Relaxed structures: La3Rh9B2Ge

One point defect at a time was put into La3Rh9B2Ge: Rh vacancy (10-fold site); La vacancy (site 2 of 2). The perfect cell has 30 atoms. Its lattice was held, and the atoms relaxed.

La3Rh9B2Ge (P-3m1), relaxed in r2SCAN+D3(BJ)-ATM:
{"group": "P-3m1", "cell": {"a": 6.128, "c": 7.616}, "sites": [["B", "2d", "1/3", "2/3", 0.8546], ["Ge", "1b", 0, 0, 0.5], ["La", "1a", 0, 0, 0], ["La", "2d", "1/3", "2/3", 0.3358], ["Rh", "3e", 0, 0.5, 0], ["Rh", "6i", 0.178, 0.356, 0.6877]]}

A neutral Rh vacancy (10-fold site) in La3Rh9B2Ge (P-3m1), 30-atom cell, relaxed in r2SCAN (doubtful: the result may have an error that comes from the set-up or the analysis):
29
Lattice="6.1419 0 0 -3.071 5.3191 0 0 0 15.2868" pbc="T T T"
La 6.092 0.029 0.047
Rh 3.022 0.056 0.035
Rh 1.576 2.636 0.045
Rh 4.533 2.674 0.035
B 3.169 1.717 1.312
Rh 1.542 1.021 2.438
Rh 2.958 3.473 2.438
La -0.071 3.587 2.543
Rh 4.587 0.898 2.619
Ge -2.754 5.136 4.072
La 3.054 1.783 5.093
Rh -0.074 1.941 5.135
Rh 1.353 4.413 5.135
B -0.144 3.629 6.346
Rh 1.482 2.691 7.537
La -2.989 5.272 7.529
Rh -1.431 2.608 7.605
Rh 0.097 5.255 7.605
B 3.045 1.788 8.636
Rh 1.636 0.918 9.91
Rh 3.093 3.443 9.91
Rh 4.527 0.932 9.957
La 0.016 3.537 10.212
Ge -3.054 5.309 11.455
La 3.05 1.785 12.698
Rh -0.032 1.892 12.944
Rh 1.416 4.401 12.944
Rh -1.437 4.376 12.969
B 0.026 3.531 14.265

A neutral Rh vacancy (10-fold site) in La3Rh9B2Ge (P-3m1), 30-atom cell, relaxed in PBEsol (doubtful: the result may have an error that comes from the set-up or the analysis):
29
Lattice="6.0929 0 0 -3.0465 5.2766 0 0 0 15.179" pbc="T T T"
Rh 3.006 0.061 0.042
Rh 4.497 2.642 0.042
La 6.049 0.026 0.06
Rh 1.572 2.61 0.06
B 3.155 1.696 1.342
Rh 1.52 1.007 2.435
Rh 2.934 3.457 2.435
La -0.065 3.555 2.513
Rh 4.584 0.871 2.621
Ge -2.64 5.042 4.116
La 3.029 1.769 5.06
Rh -0.078 1.917 5.071
Rh 1.347 4.386 5.071
B -0.171 3.617 6.249
Rh -1.427 2.602 7.539
Rh 1.445 2.684 7.466
La -2.983 5.24 7.468
Rh 0.08 5.212 7.539
B 3.009 1.78 8.549
Rh 1.608 0.922 9.825
Rh 3.052 3.423 9.825
Rh 4.486 0.928 9.868
La 0.004 3.516 10.138
Ge -3.033 5.269 11.369
La 3.025 1.771 12.605
Rh -0.029 1.872 12.864
Rh -1.431 4.344 12.89
Rh 1.411 4.366 12.864
B 0.025 3.503 14.176

A neutral Rh vacancy (10-fold site) in La3Rh9B2Ge (P-3m1), 30-atom cell, relaxed in r2SCAN+D3(BJ)-ATM (doubtful: the result may have an error that comes from the set-up or the analysis):
29
Lattice="6.1275 0 0 -3.0638 5.3066 0 0 0 15.2314" pbc="T T T"
La 6.079 0.028 0.047
Rh 3.017 0.058 0.035
Rh 1.575 2.628 0.048
Rh 4.522 2.665 0.035
B 3.167 1.709 1.319
Rh 1.536 1.016 2.434
Rh 2.952 3.468 2.434
La -0.07 3.578 2.532
Rh 4.588 0.889 2.615
Ge -2.722 5.109 4.077
La 3.047 1.778 5.076
Rh -0.073 1.934 5.111
Rh 1.353 4.403 5.111
B -0.161 3.631 6.303
Rh 1.47 2.689 7.506
La -2.986 5.261 7.503
Rh -1.429 2.606 7.575
Rh 0.092 5.241 7.575
B 3.032 1.787 8.595
Rh 1.63 0.92 9.875
Rh 4.513 0.932 9.921
Rh 3.082 3.435 9.875
La 0.013 3.53 10.177
Ge -3.048 5.298 11.411
La 3.043 1.781 12.65
Rh -0.031 1.887 12.895
Rh -1.435 4.366 12.92
Rh 1.414 4.39 12.895
B 0.026 3.522 14.217

A neutral La vacancy (site 2 of 2) in La3Rh9B2Ge (P-3m1), 30-atom cell, relaxed in r2SCAN:
29
Lattice="6.1419 0 0 -3.071 5.3191 0 0 0 15.2868" pbc="T T T"
La 0 0 0.112
Rh -1.491 2.685 0.068
Rh 1.491 2.685 0.068
Rh 0 5.268 0.068
B 3.071 1.773 1.052
Rh 1.695 0.978 2.385
Rh 4.447 0.978 2.385
Rh 3.071 3.362 2.385
Ge 0 0 3.719
La 3.071 1.773 5.037
Rh 0 1.859 5.234
Rh -1.461 4.39 5.234
Rh 1.461 4.39 5.234
B 0 3.546 6.413
La 0 0 7.599
Rh -1.491 2.685 7.646
Rh 1.491 2.685 7.646
Rh 0 5.268 7.646
B 3.071 1.773 8.671
Rh 1.654 0.955 10.001
Rh 4.488 0.955 10.001
Rh 3.071 3.409 10.001
La 0 3.546 10.246
Ge 0 0 11.441
La 3.071 1.773 12.792
Rh 0 1.858 12.965
Rh -1.462 4.39 12.965
Rh 1.462 4.39 12.965
B 0 3.546 14.181

A neutral La vacancy (site 2 of 2) in La3Rh9B2Ge (P-3m1), 30-atom cell, relaxed in PBEsol:
29
Lattice="6.0929 0 0 -3.0465 5.2766 0 0 0 15.179" pbc="T T T"
La 0 0 0.103
Rh -1.49 2.657 0.057
Rh 1.49 2.657 0.057
Rh 0 5.239 0.057
B 3.046 1.759 1.067
Rh 1.67 0.964 2.368
Rh 4.423 0.964 2.368
Rh 3.046 3.348 2.368
Ge 0 0 3.71
La 3.046 1.759 4.998
Rh 0 1.849 5.199
Rh -1.445 4.352 5.199
Rh 1.445 4.352 5.199
B 0 3.518 6.385
La 0 0 7.544
Rh -1.488 2.659 7.587
Rh 1.488 2.659 7.587
Rh 0 5.236 7.587
B 3.046 1.759 8.625
Rh 1.634 0.943 9.93
Rh 4.459 0.943 9.93
Rh 3.046 3.39 9.93
La 0 3.518 10.17
Ge 0 0 11.369
La 3.046 1.759 12.686
Rh 0 1.849 12.868
Rh -1.445 4.352 12.868
Rh 1.445 4.352 12.868
B 0 3.518 14.091

A neutral La vacancy (site 2 of 2) in La3Rh9B2Ge (P-3m1), 30-atom cell, relaxed in r2SCAN+D3(BJ)-ATM:
29
Lattice="6.1275 0 0 -3.0638 5.3066 0 0 0 15.2314" pbc="T T T"
La 0 0 0.113
Rh -1.485 2.681 0.073
Rh 1.485 2.681 0.073
Rh 0 5.252 0.073
B 3.064 1.769 1.049
Rh 1.691 0.977 2.383
Rh 4.436 0.977 2.383
Rh 3.064 3.354 2.383
Ge 0 0 3.706
La 3.064 1.769 5.021
Rh 0 1.858 5.205
Rh -1.455 4.378 5.205
Rh 1.455 4.378 5.205
B 0 3.538 6.389
La 0 0 7.568
Rh -1.487 2.679 7.618
Rh 1.487 2.679 7.618
Rh 0 5.255 7.618
B 3.064 1.769 8.638
Rh 1.65 0.952 9.966
Rh 4.478 0.952 9.966
Rh 3.064 3.402 9.966
La 0 3.538 10.211
Ge 0 0 11.398
La 3.064 1.769 12.747
Rh 0 1.853 12.915
Rh -1.459 4.38 12.915
Rh 1.459 4.38 12.915
B 0 3.538 14.128
